Relaxed structures: Y3Ru2Zn

Films of Y3Ru2Zn were cut with (110) or (101) faces. Each has the bulk's composition, and bare surfaces. Indices refer to the conventional cell of the ordered crystal (P4/mmm). On the cubic axes of the simpler crystal in which Zn and Ru aren't told apart, (110) is of the type {110} and (101) is of the type {310}. The in-plane lattice was held at the bulk's, and all atoms relaxed.

The (101) surface of Y3Ru2Zn (P4/mmm), 12.9 Å film, relaxed in r2SCAN:
24
Lattice="11.1052 0 0 0 3.4257 0 0 0 24.8263" pbc="T T F"
Y 6.738 0 6.698
Ru 1.341 1.713 6.832
Zn 3.988 1.713 6.896
Y 10.24 0 7.505
Ru 7.886 1.713 8.498
Y 2.252 0 8.674
Ru 0.046 1.713 9.675
Y 5.772 0 9.779
Y 8.967 0 10.746
Zn 3.446 1.713 10.985
Y 1.007 0 11.783
Ru 6.821 1.713 11.87
Y 4.815 0 13.043
Ru 10.106 1.713 12.956
Zn 2.376 1.713 13.841
Y 7.96 0 14.081
Y 0.05 0 15.048
Ru 5.776 1.713 15.151
Y 3.57 0 16.152
Ru 9.041 1.713 16.328
Y 6.687 0 17.321
Zn 1.834 1.713 17.93
Ru 4.481 1.713 17.995
Y 10.189 0 18.128

The (101) surface of Y3Ru2Zn (P4/mmm), 12.9 Å film, relaxed in PBEsol:
24
Lattice="10.9808 0 0 0 3.387 0 0 0 24.8263" pbc="T T F"
Y 6.683 0 6.751
Ru 1.322 1.694 6.926
Zn 3.975 1.694 7.002
Y 10.128 0 7.542
Ru 7.805 1.694 8.546
Y 2.236 0 8.741
Ru 0.034 1.694 9.711
Y 5.696 0 9.792
Y 8.866 0 10.763
Zn 3.411 1.694 11
Y 0.996 0 11.795
Ru 6.742 1.694 11.866
Y 4.761 0 13.031
Ru 9.995 1.694 12.96
Zn 2.345 1.694 13.827
Y 7.871 0 14.063
Y 0.061 0 15.035
Ru 5.723 1.694 15.115
Y 3.521 0 16.085
Ru 8.933 1.694 16.28
Y 6.609 0 17.284
Zn 1.781 1.694 17.824
Ru 4.434 1.694 17.901
Y 10.054 0 18.075
